Relaxed structures: AlSb

In a sheet of AlSb, every Al atom was replaced by B, Ga or In. Each began in the structure of AlSb, and the atoms and the in-plane lattice relaxed within its symmetry.

A sheet of AlSb, relaxed in PBEsol (VASP):
4
Lattice="3.3329 0 0 -1.6664 2.8864 0 0 0 19.218" pbc="T T F"
Sb 0 0 6.513
Al 0 1.924 8.648
Al 1.666 0.962 10.57
Sb 0 0 12.705

A sheet of AlSb, relaxed in r2SCAN (GPAW):
4
Lattice="3.4936 0 0 -1.7468 3.0255 0 0 0 19.218" pbc="T T F"
Sb 0 0 6.705
Al 0 2.017 8.646
Al 1.747 1.009 10.572
Sb 0 0 12.513

A sheet of AlSb, relaxed in LDA (CP2K):
4
Lattice="3.4104 0 0 -1.7052 2.9535 0 0 0 19.218" pbc="T T F"
Sb 0 0 6.679
Al 0 1.969 8.668
Al 1.705 0.984 10.55
Sb 0 0 12.539

A sheet of BSb, unstable to distortion according to a learned potential, relaxed in PBEsol (VASP):
4
Lattice="3.1408 0 0 -1.5704 2.72 0 0 0 18.1555" pbc="T T F"
Sb 0 0 6.971
B 1.57 0.907 9.078
B 0 1.813 9.078
Sb 0 0 11.185

A sheet of BSb, unstable to distortion according to a learned potential, relaxed in r2SCAN (GPAW):
4
Lattice="3.1454 0 0 -1.5727 2.724 0 0 0 18.1555" pbc="T T F"
Sb 0 0 6.926
B 1.573 0.908 9.078
B 0 1.816 9.078
Sb 0 0 11.23

A sheet of BSb, unstable to distortion according to a learned potential, relaxed in LDA (CP2K):
4
Lattice="3.1365 0 0 -1.5683 2.7163 0 0 0 18.1555" pbc="T T F"
Sb 0 0 6.961
B 1.568 0.905 9.078
B 0 1.811 9.078
Sb 0 0 11.195

A sheet of GaSb, relaxed in PBEsol (VASP):
4
Lattice="3.4501 0 0 -1.725 2.9879 0 0 0 18.9966" pbc="T T F"
Sb 0 0 6.602
Ga 0 1.992 8.607
Ga 1.725 0.996 10.389
Sb 0 0 12.395

A sheet of GaSb, relaxed in r2SCAN (GPAW):
4
Lattice="3.5213 0 0 -1.7606 3.0495 0 0 0 18.9966" pbc="T T F"
Sb 0 0 6.656
Ga 0 2.033 8.599
Ga 1.761 1.017 10.398
Sb 0 0 12.34

A sheet of GaSb, relaxed in LDA (CP2K):
4
Lattice="3.4602 0 0 -1.7301 2.9966 0 0 0 18.9966" pbc="T T F"
Sb 0 0 6.661
Ga 0 1.998 8.623
Ga 1.73 0.999 10.374
Sb 0 0 12.335

A sheet of InSb, unstable to distortion according to a learned potential, relaxed in PBEsol (VASP):
4
Lattice="3.6508 0 0 -1.8254 3.1617 0 0 0 19.7455" pbc="T T F"
Sb 0 0 6.68
In 0 2.108 8.763
In 1.825 1.054 10.983
Sb 0 0 13.065

A sheet of InSb, unstable to distortion according to a learned potential, relaxed in r2SCAN (GPAW):
4
Lattice="3.737 0 0 -1.8685 3.2363 0 0 0 19.7455" pbc="T T F"
Sb 0 0 6.744
In 0 2.158 8.761
In 1.868 1.079 10.984
Sb 0 0 13.001

A sheet of InSb, unstable to distortion according to a learned potential, relaxed in LDA (CP2K):
4
Lattice="3.6543 0 0 -1.8271 3.1647 0 0 0 19.7455" pbc="T T F"
Sb 0 0 6.744
In 0 2.11 8.786
In 1.827 1.055 10.96
Sb 0 0 13.002

A sheet of GaSb, held on the lattice of AlSb, relaxed in PBEsol (VASP):
4
Lattice="3.3284 0 0 -1.6642 2.8825 0 0 0 19.218" pbc="T T F"
Sb 0 0 6.54
Ga 0 1.922 8.676
Ga 1.664 0.961 10.542
Sb 0 0 12.678

A sheet of GaSb, held on the lattice of AlSb, relaxed in r2SCAN (GPAW):
4
Lattice="3.4933 0 0 -1.7466 3.0253 0 0 0 19.218" pbc="T T F"
Sb 0 0 6.747
Ga 0 2.017 8.71
Ga 1.747 1.008 10.508
Sb 0 0 12.471

A sheet of GaSb, held on the lattice of AlSb, relaxed in LDA (CP2K):
4
Lattice="3.4101 0 0 -1.705 2.9532 0 0 0 19.218" pbc="T T F"
Sb 0 0 6.729
Ga 0 1.969 8.729
Ga 1.705 0.984 10.489
Sb 0 0 12.489
